Relaxed structures: Ti2HfCN2

Films of Ti2HfCN2 with (110) faces were cut to different thicknesses. Each has the bulk's composition, and bare surfaces. Indices refer to the conventional cell of the ordered crystal (I4/mmm). The in-plane lattice was held at the bulk's, and all atoms relaxed.

The (110) surface of Ti2HfCN2 (I4/mmm), 4.4 Å film, relaxed in PBEsol (Quantum ESPRESSO):
12
Lattice="6.819 0.0002 0 -1.4124 4.1553 0 0 0 15.1941" pbc="T T F"
Hf 0 0 6.506
N 2.089 0.71 6.521
C -0.706 2.078 6.461
N 3.317 3.445 6.521
Ti 4.053 1.378 6.648
Ti 1.353 2.778 6.648
Ti 2.059 0.7 8.546
Ti 3.347 3.455 8.546
C 0 0 8.734
N 4.023 1.368 8.673
Hf -0.706 2.078 8.688
N 1.383 2.788 8.673

The (110) surface of Ti2HfCN2 (I4/mmm), 6.6 Å film, relaxed in PBEsol (Quantum ESPRESSO):
18
Lattice="6.819 0.0002 0 -1.4124 4.1553 0 0 0 17.3882" pbc="T T F"
C -0.706 2.078 6.401
Hf 0 0 6.502
N 2.097 0.713 6.537
N 3.309 3.443 6.537
Ti 4.038 1.373 6.703
Ti 1.368 2.783 6.703
C 0 0 8.694
Ti 2.018 0.686 8.694
N 4.024 1.368 8.694
Hf -0.706 2.078 8.694
N 1.383 2.788 8.694
Ti 3.388 3.469 8.694
Ti 4.038 1.373 10.685
Ti 1.368 2.783 10.685
Hf 0 0 10.886
N 2.097 0.713 10.851
N 3.309 3.443 10.851
C -0.706 2.078 10.987

The (110) surface of Ti2HfCN2 (I4/mmm), 8.8 Å film, relaxed in PBEsol (Quantum ESPRESSO):
24
Lattice="6.819 0.0002 0 -1.4124 4.1553 0 0 0 19.5823" pbc="T T F"
C -0.706 2.078 6.408
Hf 0 0 6.49
N 2.099 0.713 6.58
N 3.307 3.442 6.58
Ti 4.032 1.37 6.726
Ti 1.375 2.785 6.726
C 0 0 8.632
N 4.02 1.366 8.686
Hf -0.706 2.078 8.711
N 1.387 2.789 8.686
Ti 2.02 0.687 8.766
Ti 3.386 3.469 8.766
Ti 4.092 1.391 10.816
Ti 1.314 2.764 10.816
Hf 0 0 10.871
N 2.093 0.712 10.897
N 3.313 3.444 10.897
C -0.706 2.078 10.95
Ti 2.081 0.707 12.856
Ti 3.325 3.448 12.856
N 4.014 1.364 13.003
N 1.393 2.791 13.003
Hf -0.706 2.078 13.092
C 0 0 13.174
